Bi2MnAlO6 (R3)

This crystal was modelled from Bi2FeAlO6 (R3; itself made from BiFeO3 by substitution) by replacing Fe by Mn.

Method
VASP relaxed the cell in PBEsol, with PBE PAW potentials (O, Al, Mn_pv, Bi_d), a 520 eV cutoff, Gaussian smearing of 0.1 eV. A copy was also relaxed with the machine-learned potential MACE-MPA-0.

Computing times, on virtual CPUs of a shared server
Method | k-points | One run
PBEsol (VASP) | 7×7×7 | 2.8 min on 4 CPUs
LAK (VASP) | 7×7×7 | 4.1 min on 8 CPUs
MACE-MPA-0 | n/a | under 1 s on 1 CPU
One run is the wall time to compute the 10-atom cell from scratch, at fixed geometry with those k-points, plus any analysis of its bands, orbitals and charges, which differs between methods.

A machine-learned potential finds that this structure, once disturbed, distorts and gains at least 24 meV per atom. The density of states is a broadened average over interpolated bands, and can be 20% or more from the value at the Fermi level itself. PBEsol often misses the gap of magnetic compounds like this one. The formation energy's elemental references include antiferromagnetic fcc Mn. The spins were started parallel, and another order may lie lower.

Structure
The crystal is trigonal (R3). Its primitive cell in extended XYZ format, in Å:
10
Lattice="2.7286 1.5754 4.4887 -2.7286 1.5754 4.4887 0 -3.1507 4.4887" pbc="T T T"
O -2.405 0.029 6.114
O 1.227 2.068 6.114
O 1.177 -2.097 6.114
O -1.118 1.019 8.401
O 1.442 0.459 8.401
O -0.324 -1.478 8.401
Al 0 0 9.665
Mn 0 0 2.945
Bi 0 0 6.617
Bi 0 0 13.362

Properties
Formation energy (eV/atom): PBEsol gives −1.815
Spin moment per atom (μB): PBEsol gives 0.40
Volume per atom (Å³): PBEsol gives 11.58, MACE-MPA-0 gives 12.35
Density of states at E_F (states/eV per atom): PBEsol gives 0.30

It has no band gap in PBEsol, and the states at the Fermi level are mainly Mn d and O p.

Stability
At 0 K, MACE-MPA-0 finds it unstable, with imaginary vibration at the zone centre (down to 236i cm⁻¹).